Relaxed structures: Mg4CuSe5

Biaxial strain was applied to Mg4CuSe5 in the (001) plane. Positive strain is tensile. The atoms and the rest of the lattice relaxed, so that the only stress is the imposed one.

Mg4CuSe5 (I4/mmm), -0.75% biaxial strain in the (001) plane, relaxed in PBEsol (VASP):
{"group": "I4/mmm", "cell": {"a": 3.774, "c": 26.997}, "sites": [["Cu", "2a", 0, 0, 0], ["Mg", "4e", 0, 0, 0.1982], ["Mg", "4e", 0, 0, 0.4019], ["Se", "2b", 0, 0, 0.5], ["Se", "4e", 0, 0, 0.0959], ["Se", "4e", 0, 0, 0.3006]]}

Mg4CuSe5 (I4/mmm), +0.75% biaxial strain in the (001) plane, relaxed in PBEsol (VASP):
{"group": "I4/mmm", "cell": {"a": 3.831, "c": 26.747}, "sites": [["Cu", "2a", 0, 0, 0], ["Mg", "4e", 0, 0, 0.1982], ["Mg", "4e", 0, 0, 0.402], ["Se", "2b", 0, 0, 0.5], ["Se", "4e", 0, 0, 0.0954], ["Se", "4e", 0, 0, 0.3006]]}

Mg4CuSe5 (I4/mmm), +1.5% biaxial strain in the (001) plane, relaxed in PBEsol (VASP):
{"group": "I4/mmm", "cell": {"a": 3.86, "c": 26.627}, "sites": [["Cu", "2a", 0, 0, 0], ["Mg", "4e", 0, 0, 0.1981], ["Mg", "4e", 0, 0, 0.402], ["Se", "2b", 0, 0, 0.5], ["Se", "4e", 0, 0, 0.0952], ["Se", "4e", 0, 0, 0.3006]]}

Mg4CuSe5 (I4/mmm), +1.5% biaxial strain in the (001) plane, other dimensions held, relaxed in PBEsol (VASP):
{"group": "I4/mmm", "cell": {"a": 3.86, "c": 26.871}, "sites": [["Cu", "2a", 0, 0, 0], ["Mg", "4e", 0, 0, 0.1982], ["Mg", "4e", 0, 0, 0.4022], ["Se", "2b", 0, 0, 0.5], ["Se", "4e", 0, 0, 0.0953], ["Se", "4e", 0, 0, 0.3007]]}
